Relaxed structures: Mg2NiAl3

The amount of Ca in Mg2NiAl3 was varied, by putting it in place of one Mg atom in cells of 36 and 12 atoms. In each cell the atoms and the lattice relaxed.

Mg2NiAl3 (P63/mmc), relaxed in PBEsol (our DFT code):
{"group": "P6_3/mmc", "cell": {"a": 5.247, "c": 8.121}, "sites": [["Al", "6h", 0.1647, 0.3293, 0.75], ["Mg", "4f", "1/3", "2/3", 0.0598], ["Ni", "2a", 0, 0, 0]]}

Mg2NiAl3 (P63/mmc), relaxed in revTPSS (VASP):
{"group": "P6_3/mmc", "cell": {"a": 5.245, "c": 8.134}, "sites": [["Al", "6h", 0.1648, 0.3295, 0.75], ["Mg", "4f", "1/3", "2/3", 0.0597], ["Ni", "2a", 0, 0, 0]]}

Mg2NiAl3 (P63/mmc), relaxed in HSE06 (our DFT code):
{"group": "P6_3/mmc", "cell": {"a": 5.257, "c": 8.154}, "sites": [["Al", "6h", 0.1645, 0.329, 0.75], ["Mg", "4f", "1/3", "2/3", 0.0596], ["Ni", "2a", 0, 0, 0]]}

Ca substituting for Mg in Mg2NiAl3 (P63/mmc), 8.33% Ca, relaxed in r2SCAN (our DFT code):
{"group": "R3", "cell": {"a": 9.133, "c": 24.546}, "sites": [["Al", "9b", 0.001, 0.8316, 0.2499], ["Al", "9b", 0.0025, 0.5041, 0.4171], ["Al", "9b", 0.1628, 0.6668, 0.5819], ["Al", "9b", 0.165, 0.8293, 0.084], ["Al", "9b", 0.1652, 0.8318, 0.4173], ["Al", "9b", 0.1652, 0.6676, 0.2498], ["Ca", "3a", 0, 0, 0.0188], ["Mg", "3a", 0, 0, 0.1483], ["Mg", "3a", 0, 0, 0.3532], ["Mg", "3a", 0, 0, 0.4802], ["Mg", "3a", 0, 0, 0.6865], ["Mg", "3a", 0, 0, 0.8126], ["Mg", "9b", 0, 0.3388, 0.9801], ["Mg", "9b", 0.0011, 0.3334, 0.5198], ["Ni", "9b", 0.0001, 0.6604, 0.9999], ["Ni", "9b", 0.0015, 0.6678, 0.5004]]}

Ca substituting for Mg in Mg2NiAl3 (P63/mmc), 8.33% Ca, relaxed in PBEsol (our DFT code):
{"group": "R3", "cell": {"a": 9.135, "c": 24.478}, "sites": [["Al", "9b", 0.0013, 0.832, 0.9164], ["Al", "9b", 0.0021, 0.5037, 0.0836], ["Al", "9b", 0.163, 0.6668, 0.2489], ["Al", "9b", 0.1648, 0.8296, 0.7506], ["Al", "9b", 0.1654, 0.8319, 0.084], ["Al", "9b", 0.1656, 0.6679, 0.9164], ["Ca", "3a", 0, 0, 0.6855], ["Mg", "3a", 0, 0, 0.0199], ["Mg", "3a", 0, 0, 0.1467], ["Mg", "3a", 0, 0, 0.3532], ["Mg", "3a", 0, 0, 0.4793], ["Mg", "3a", 0, 0, 0.8146], ["Mg", "9b", 0, 0.3382, 0.6467], ["Mg", "9b", 0.0015, 0.3337, 0.1866], ["Ni", "9b", 0.0001, 0.66, 0.6666], ["Ni", "9b", 0.0018, 0.6677, 0.1671]]}

Ca substituting for Mg in Mg2NiAl3 (P63/mmc), 8.33% Ca, relaxed in HSE06 (our DFT code):
{"group": "R3", "cell": {"a": 9.16, "c": 24.586}, "sites": [["Al", "9b", 0.0012, 0.8318, 0.5832], ["Al", "9b", 0.0025, 0.504, 0.7504], ["Al", "9b", 0.1626, 0.6667, 0.9152], ["Al", "9b", 0.165, 0.8294, 0.4174], ["Al", "9b", 0.1652, 0.8317, 0.7507], ["Al", "9b", 0.1653, 0.6678, 0.5831], ["Ca", "3a", 0, 0, 0.3521], ["Mg", "3a", 0, 0, 0.0198], ["Mg", "3a", 0, 0, 0.1458], ["Mg", "3a", 0, 0, 0.4815], ["Mg", "3a", 0, 0, 0.6865], ["Mg", "3a", 0, 0, 0.8135], ["Mg", "9b", 0, 0.3387, 0.3134], ["Mg", "9b", 0.0014, 0.3335, 0.8532], ["Ni", "9b", 0.0001, 0.6599, 0.3332], ["Ni", "9b", 0.0014, 0.6677, 0.8338]]}

Ca substituting for Mg in Mg2NiAl3 (P63/mmc), 25% Ca, relaxed in r2SCAN (our DFT code):
12
Lattice="5.3158 0 0 -2.6579 4.6036 0 0 0 8.3014" pbc="T T T"
Ca 0 3.069 0.47
Al 1.308 0.755 2.124
Al 4.007 0.755 2.124
Al 2.658 3.093 2.124
Mg 0 3.069 3.671
Ni 0 0 4.188
Mg 2.658 1.535 4.642
Al 0 1.504 6.181
Al -1.355 3.852 6.181
Al 1.355 3.852 6.181
Mg 2.658 1.535 7.788
Ni 0 0 8.284

Ca substituting for Mg in Mg2NiAl3 (P63/mmc), 25% Ca, relaxed in PBEsol (our DFT code):
12
Lattice="5.3103 0 0 -2.6552 4.5989 0 0 0 8.2701" pbc="T T T"
Ca 0 3.066 0.467
Al 1.308 0.755 2.11
Al 4.003 0.755 2.11
Al 2.655 3.089 2.11
Mg 0 3.066 3.652
Ni 0 0 4.172
Mg 2.655 1.533 4.626
Al 0 1.506 6.163
Al -1.351 3.846 6.163
Al 1.351 3.846 6.163
Mg 2.655 1.533 7.765
Ni 0 0 8.254

Ca substituting for Mg in Mg2NiAl3 (P63/mmc), 25% Ca, relaxed in revTPSS (VASP):
12
Lattice="5.3133 0 0 -2.6566 4.6015 0 0 0 8.2949" pbc="T T T"
Ca 0 3.068 0.469
Al 1.31 0.756 2.119
Al 4.004 0.756 2.119
Al 2.657 3.089 2.119
Mg 0 3.068 3.664
Ni 0 0 4.182
Mg 2.657 1.534 4.639
Al 0 1.508 6.178
Al -1.35 3.847 6.178
Al 1.35 3.847 6.178
Mg 2.657 1.534 7.791
Ni 0 0 8.28

Ca substituting for Mg in Mg2NiAl3 (P63/mmc), 25% Ca, relaxed in HSE06 (our DFT code):
12
Lattice="5.3297 0 0 -2.6648 4.6156 0 0 0 8.3209" pbc="T T T"
Ca 0 3.077 0.469
Al 1.312 0.757 2.131
Al 4.018 0.757 2.131
Al 2.665 3.101 2.131
Mg 0 3.077 3.676
Ni 0 0 4.2
Mg 2.665 1.539 4.654
Al 0 1.508 6.194
Al -1.359 3.862 6.194
Al 1.359 3.862 6.194
Mg 2.665 1.539 7.812
Ni 0 0 8.298
